Relaxed structures: Bi2O3

Films of Bi2O3 with (010) faces were cut to different thicknesses. Each has the bulk's composition, and bare surfaces. The in-plane lattice was held at the bulk's, and all atoms relaxed.

Bi2O3 (Pbcn), relaxed in HSE06:
{"group": "Pbcn", "cell": {"a": 12.039, "b": 5.556, "c": 5.537}, "sites": [["Bi", "8d", 0.1258, 0.1912, 0.4427], ["O", "4c", 0, 0.0426, 0.75], ["O", "8d", 0.2047, 0.1024, 0.0973]]}

Bi2O3 (Pbcn), relaxed in PBEsol:
{"group": "Pbcn", "cell": {"a": 12.023, "b": 5.182, "c": 5.526}, "sites": [["Bi", "8d", 0.1247, 0.2099, 0.449], ["O", "4c", 0, 0.0509, 0.75], ["O", "8d", 0.1995, 0.1261, 0.087]]}

The (010) surface of Bi2O3 (Pbcn), 5.2 Å film, relaxed in HSE06:
20
Lattice="5.5329 0 0 0 12.0516 0 0 0 17.7662" pbc="T T F"
Bi 2.407 4.506 6.446
Bi 0.359 7.545 6.446
O 0.595 3.532 6.94
O 2.172 8.519 6.94
O 4.15 6.026 7.2
O 1.383 6.026 7.554
O 3.299 3.526 8.023
O 5 8.526 8.023
Bi 5.187 4.45 8.516
Bi 3.112 7.601 8.516
Bi 2.421 1.576 9.25
Bi 0.346 10.476 9.25
O 0.533 2.5 9.743
O 2.234 9.552 9.743
O 4.15 0 10.212
O 1.383 0 10.567
O 3.361 2.494 10.826
O 4.938 9.558 10.826
Bi 5.174 1.519 11.32
Bi 3.126 10.532 11.32

The (010) surface of Bi2O3 (Pbcn), 5.2 Å film, relaxed in PBEsol:
20
Lattice="5.5261 0 0 0 12.0251 0 0 0 17.7662" pbc="T T F"
Bi 2.435 4.508 6.451
Bi 0.328 7.517 6.451
O 0.614 3.504 6.941
O 2.149 8.521 6.941
O 4.145 6.013 7.197
O 1.382 6.013 7.605
O 3.316 3.495 8.038
O 4.973 8.53 8.038
Bi 5.221 4.433 8.549
Bi 3.068 7.592 8.549
Bi 2.458 1.58 9.217
Bi 0.305 10.445 9.217
O 0.553 2.517 9.728
O 2.21 9.508 9.728
O 4.145 0 10.161
O 1.382 0 10.569
O 3.378 2.509 10.825
O 4.912 9.516 10.825
Bi 5.198 1.504 11.315
Bi 3.091 10.521 11.315

The (010) surface of Bi2O3 (Pbcn), 5.2 Å film, relaxed in r2SCAN:
20
Lattice="5.508 0 0 0 12.097 0 0 0 17.7662" pbc="T T F"
Bi 2.419 4.538 6.457
Bi 0.335 7.559 6.457
O 0.594 3.552 6.959
O 2.16 8.545 6.959
O 4.131 6.049 7.222
O 1.377 6.049 7.584
O 3.282 3.557 8.065
O 4.98 8.54 8.065
Bi 5.192 4.469 8.567
Bi 3.07 7.628 8.567
Bi 2.438 1.58 9.199
Bi 0.316 10.517 9.199
O 0.528 2.491 9.701
O 2.226 9.606 9.701
O 4.131 0 10.182
O 1.377 0 10.544
O 3.348 2.497 10.808
O 4.914 9.6 10.808
Bi 5.173 1.511 11.309
Bi 3.089 10.586 11.309

The (010) surface of Bi2O3 (Pbcn), 7.8 Å film, relaxed in HSE06:
30
Lattice="5.5329 0 0 0 12.0516 0 0 0 20.3573" pbc="T T F"
Bi 2.446 4.529 6.375
Bi 0.32 7.522 6.375
O 0.63 3.529 6.851
O 2.136 8.522 6.851
O 4.15 6.026 7.144
O 1.383 6.026 7.485
O 3.327 3.518 7.943
O 4.972 8.534 7.943
Bi 5.222 4.408 8.44
Bi 3.077 7.644 8.44
Bi 2.425 1.494 9.102
Bi 0.341 10.558 9.102
O 0.524 2.464 9.634
O 2.242 9.588 9.634
O 4.15 0 9.933
O 1.383 0 10.425
O 3.291 2.464 10.723
O 5.009 9.588 10.723
Bi 5.192 1.494 11.256
Bi 3.108 10.558 11.256
Bi 2.456 4.408 11.917
Bi 0.311 7.644 11.917
O 0.561 3.518 12.414
O 2.206 8.534 12.414
O 4.15 6.026 12.872
O 1.383 6.026 13.214
O 3.397 3.529 13.507
O 4.903 8.522 13.507
Bi 5.213 4.529 13.982
Bi 3.087 7.522 13.982

The (010) surface of Bi2O3 (Pbcn), 7.8 Å film, relaxed in PBEsol:
30
Lattice="5.5261 0 0 0 12.0251 0 0 0 20.3573" pbc="T T F"
Bi 2.467 4.539 6.442
Bi 0.296 7.486 6.442
O 0.64 3.513 6.899
O 2.123 8.512 6.899
O 4.145 6.013 7.218
O 1.382 6.013 7.613
O 3.334 3.48 8.012
O 4.955 8.545 8.012
Bi 5.25 4.382 8.536
Bi 3.039 7.643 8.536
Bi 2.451 1.474 9.072
Bi 0.312 10.551 9.072
O 0.533 2.448 9.628
O 2.23 9.577 9.628
O 4.145 0 9.897
O 1.382 0 10.46
O 3.296 2.448 10.73
O 4.993 9.577 10.73
Bi 5.214 1.474 11.286
Bi 3.075 10.551 11.286
Bi 2.487 4.382 11.821
Bi 0.276 7.643 11.821
O 0.571 3.48 12.345
O 2.192 8.545 12.345
O 4.145 6.013 12.744
O 1.382 6.013 13.14
O 3.403 3.513 13.459
O 4.886 8.512 13.459
Bi 5.23 4.539 13.915
Bi 3.059 7.486 13.915

The (010) surface of Bi2O3 (Pbcn), 7.8 Å film, relaxed in r2SCAN:
30
Lattice="5.508 0 0 0 12.097 0 0 0 20.3573" pbc="T T F"
Bi 2.455 4.566 6.448
Bi 0.299 7.531 6.448
O 0.622 3.556 6.919
O 2.132 8.541 6.919
O 4.131 6.049 7.234
O 1.377 6.049 7.587
O 3.301 3.547 8.049
O 4.961 8.55 8.049
Bi 5.225 4.42 8.553
Bi 3.037 7.677 8.553
Bi 2.434 1.482 9.073
Bi 0.32 10.615 9.073
O 0.51 2.438 9.62
O 2.244 9.659 9.62
O 4.131 0 9.924
O 1.377 0 10.434
O 3.264 2.438 10.737
O 4.998 9.659 10.737
Bi 5.188 1.482 11.284
Bi 3.074 10.615 11.284
Bi 2.471 4.42 11.805
Bi 0.283 7.677 11.805
O 0.547 3.547 12.309
O 2.207 8.55 12.309
O 4.131 6.049 12.771
O 1.377 6.049 13.123
O 3.376 3.556 13.438
O 4.886 8.541 13.438
Bi 5.209 4.566 13.909
Bi 3.053 7.531 13.909

The (010) surface of Bi2O3 (Pbcn), 10.4 Å film, relaxed in HSE06:
40
Lattice="5.5329 0 0 0 12.0516 0 0 0 22.9485" pbc="T T F"
Bi 2.443 4.526 6.282
Bi 0.324 7.526 6.282
O 0.622 3.534 6.748
O 2.145 8.518 6.748
O 4.15 6.026 7.053
O 1.383 6.026 7.392
O 3.322 3.517 7.853
O 4.977 8.534 7.853
Bi 5.22 4.409 8.342
Bi 3.08 7.642 8.342
Bi 2.441 1.484 9.026
Bi 0.325 10.568 9.026
O 0.532 2.46 9.534
O 2.235 9.592 9.534
O 4.15 0 9.866
O 1.383 0 10.349
O 3.3 2.47 10.642
O 4.999 9.582 10.642
Bi 5.201 1.524 11.167
Bi 3.099 10.528 11.167
Bi 2.434 4.502 11.782
Bi 0.332 7.549 11.782
O 0.534 3.556 12.306
O 2.233 8.495 12.306
O 4.15 6.026 12.599
O 1.383 6.026 13.083
O 3.298 3.566 13.415
O 5.001 8.486 13.415
Bi 5.208 4.542 13.923
Bi 3.092 7.51 13.923
Bi 2.453 1.617 14.606
Bi 0.313 10.435 14.606
O 0.556 2.508 15.096
O 2.21 9.543 15.096
O 4.15 0 15.556
O 1.383 0 15.896
O 3.388 2.492 16.201
O 4.911 9.56 16.201
Bi 5.209 1.5 16.667
Bi 3.09 10.552 16.667

The (010) surface of Bi2O3 (Pbcn), 10.4 Å film, relaxed in PBEsol:
40
Lattice="5.5261 0 0 0 12.0251 0 0 0 22.9485" pbc="T T F"
Bi 2.463 4.543 6.441
Bi 0.3 7.482 6.441
O 0.622 3.53 6.868
O 2.141 8.495 6.868
O 4.145 6.013 7.228
O 1.382 6.013 7.622
O 3.319 3.479 8.015
O 4.97 8.546 8.015
Bi 5.247 4.374 8.526
Bi 3.042 7.651 8.526
Bi 2.469 1.454 9.076
Bi 0.294 10.571 9.076
O 0.521 2.41 9.572
O 2.242 9.615 9.572
O 4.145 0 9.925
O 1.382 0 10.48
O 3.288 2.454 10.734
O 5.001 9.571 10.734
Bi 5.226 1.511 11.279
Bi 3.063 10.514 11.279
Bi 2.463 4.502 11.67
Bi 0.3 7.523 11.67
O 0.525 3.559 12.214
O 2.238 8.466 12.214
O 4.145 6.013 12.469
O 1.382 6.013 13.023
O 3.284 3.603 13.377
O 5.006 8.422 13.377
Bi 5.232 4.559 13.872
Bi 3.057 7.466 13.872
Bi 2.484 1.639 14.422
Bi 0.279 10.387 14.422
O 0.556 2.534 14.933
O 2.207 9.491 14.933
O 4.145 0 15.327
O 1.382 0 15.721
O 3.385 2.482 16.08
O 4.904 9.543 16.08
Bi 5.226 1.47 16.508
Bi 3.063 10.555 16.508

The (010) surface of Bi2O3 (Pbcn), 10.4 Å film, relaxed in r2SCAN:
40
Lattice="5.508 0 0 0 12.097 0 0 0 22.9485" pbc="T T F"
Bi 2.452 4.564 6.423
Bi 0.302 7.533 6.423
O 0.61 3.565 6.876
O 2.144 8.532 6.876
O 4.131 6.049 7.214
O 1.377 6.049 7.564
O 3.292 3.545 8.027
O 4.97 8.552 8.027
Bi 5.222 4.416 8.52
Bi 3.04 7.681 8.52
Bi 2.451 1.467 9.066
Bi 0.303 10.63 9.066
O 0.508 2.421 9.57
O 2.246 9.676 9.57
O 4.131 0 9.931
O 1.377 0 10.434
O 3.264 2.447 10.727
O 4.998 9.65 10.727
Bi 5.199 1.518 11.263
Bi 3.063 10.579 11.263
Bi 2.445 4.531 11.686
Bi 0.309 7.566 11.686
O 0.51 3.602 12.221
O 2.244 8.495 12.221
O 4.131 6.049 12.514
O 1.377 6.049 13.017
O 3.262 3.628 13.379
O 5 8.469 13.379
Bi 5.205 4.582 13.882
Bi 3.057 7.515 13.882
Bi 2.468 1.632 14.429
Bi 0.286 10.465 14.429
O 0.538 2.503 14.922
O 2.216 9.594 14.922
O 4.131 0 15.384
O 1.377 0 15.734
O 3.364 2.484 16.073
O 4.898 9.613 16.073
Bi 5.206 1.484 16.526
Bi 3.056 10.613 16.526
